Relaxed structures: TiNb2Ru4Al

In TiNb2Ru4Al, every Ru atom was replaced by Ir or Pt. Each began in the structure of TiNb2Ru4Al, and the atoms and the lattice relaxed within its symmetry.

TiNb2Ru4Al (R-3m), relaxed in PBEsol (our DFT code):
{"group": "R-3m", "cell": {"a": 4.345, "c": 21.401}, "sites": [["Al", "3a", 0, 0, 0], ["Nb", "6c", 0, 0, 0.2515], ["Ru", "6c", 0, 0, 0.1252], ["Ru", "6c", 0, 0, 0.3754], ["Ti", "3b", 0, 0, 0.5]]}

TiNb2Ru4Al (R-3m), relaxed in MS-PBEl (VASP):
{"group": "R-3m", "cell": {"a": 4.368, "c": 21.506}, "sites": [["Al", "3a", 0, 0, 0], ["Nb", "6c", 0, 0, 0.2515], ["Ru", "6c", 0, 0, 0.125], ["Ru", "6c", 0, 0, 0.3752], ["Ti", "3b", 0, 0, 0.5]]}

TiNb2Ru4Al (R-3m), relaxed in HSE06 (our DFT code):
{"group": "R-3m", "cell": {"a": 4.348, "c": 21.413}, "sites": [["Al", "3a", 0, 0, 0], ["Nb", "6c", 0, 0, 0.2516], ["Ru", "6c", 0, 0, 0.1251], ["Ru", "6c", 0, 0, 0.3753], ["Ti", "3b", 0, 0, 0.5]]}

TiNb2Ir4Al (R-3m), unstable to distortion according to a learned potential, relaxed in PBEsol (our DFT code):
{"group": "R-3m", "cell": {"a": 4.384, "c": 21.846}, "sites": [["Al", "3a", 0, 0, 0], ["Ir", "6c", 0, 0, 0.1131], ["Ir", "6c", 0, 0, 0.3714], ["Nb", "6c", 0, 0, 0.244], ["Ti", "3b", 0, 0, 0.5]]}

TiNb2Ir4Al (R-3m), unstable to distortion according to a learned potential, relaxed in MS-PBEl (VASP):
{"group": "R-3m", "cell": {"a": 4.389, "c": 21.974}, "sites": [["Al", "3a", 0, 0, 0], ["Ir", "6c", 0, 0, 0.1127], ["Ir", "6c", 0, 0, 0.3712], ["Nb", "6c", 0, 0, 0.2449], ["Ti", "3b", 0, 0, 0.5]]}

TiNb2Pt4Al (R-3m), unstable to distortion according to a learned potential, relaxed in PBEsol (our DFT code):
{"group": "R-3m", "cell": {"a": 4.464, "c": 21.927}, "sites": [["Al", "3a", 0, 0, 0], ["Nb", "6c", 0, 0, 0.2335], ["Pt", "6c", 0, 0, 0.1093], ["Pt", "6c", 0, 0, 0.3713], ["Ti", "3b", 0, 0, 0.5]]}

TiNb2Pt4Al (R-3m), unstable to distortion according to a learned potential, relaxed in MS-PBEl (VASP):
{"group": "R-3m", "cell": {"a": 4.472, "c": 21.977}, "sites": [["Al", "3a", 0, 0, 0], ["Nb", "6c", 0, 0, 0.234], ["Pt", "6c", 0, 0, 0.1092], ["Pt", "6c", 0, 0, 0.3708], ["Ti", "3b", 0, 0, 0.5]]}

TiNb2Pt4Al (R-3m), unstable to distortion according to a learned potential, relaxed in HSE06 (our DFT code):
{"group": "R-3m", "cell": {"a": 4.455, "c": 22.253}, "sites": [["Al", "3a", 0, 0, 0], ["Nb", "6c", 0, 0, 0.2285], ["Pt", "6c", 0, 0, 0.1068], ["Pt", "6c", 0, 0, 0.3723], ["Ti", "3b", 0, 0, 0.5]]}

TiNb2Pt4Al (R-3m), held on the lattice of TiNb2Ru4Al, relaxed in r2SCAN (our DFT code):
{"group": "R-3m", "cell": {"a": 4.368, "c": 21.523}, "sites": [["Al", "3a", 0, 0, 0], ["Nb", "6c", 0, 0, 0.2341], ["Pt", "6c", 0, 0, 0.1092], ["Pt", "6c", 0, 0, 0.3694], ["Ti", "3b", 0, 0, 0.5]]}

TiNb2Pt4Al (R-3m), held on the lattice of TiNb2Ru4Al, relaxed in PBEsol (our DFT code):
{"group": "R-3m", "cell": {"a": 4.345, "c": 21.401}, "sites": [["Al", "3a", 0, 0, 0], ["Nb", "6c", 0, 0, 0.2345], ["Pt", "6c", 0, 0, 0.1098], ["Pt", "6c", 0, 0, 0.3698], ["Ti", "3b", 0, 0, 0.5]]}

TiNb2Pt4Al (R-3m), held on the lattice of TiNb2Ru4Al, relaxed in MS-PBEl (VASP):
{"group": "R-3m", "cell": {"a": 4.368, "c": 21.505}, "sites": [["Al", "3a", 0, 0, 0], ["Nb", "6c", 0, 0, 0.2347], ["Pt", "6c", 0, 0, 0.1097], ["Pt", "6c", 0, 0, 0.3696], ["Ti", "3b", 0, 0, 0.5]]}
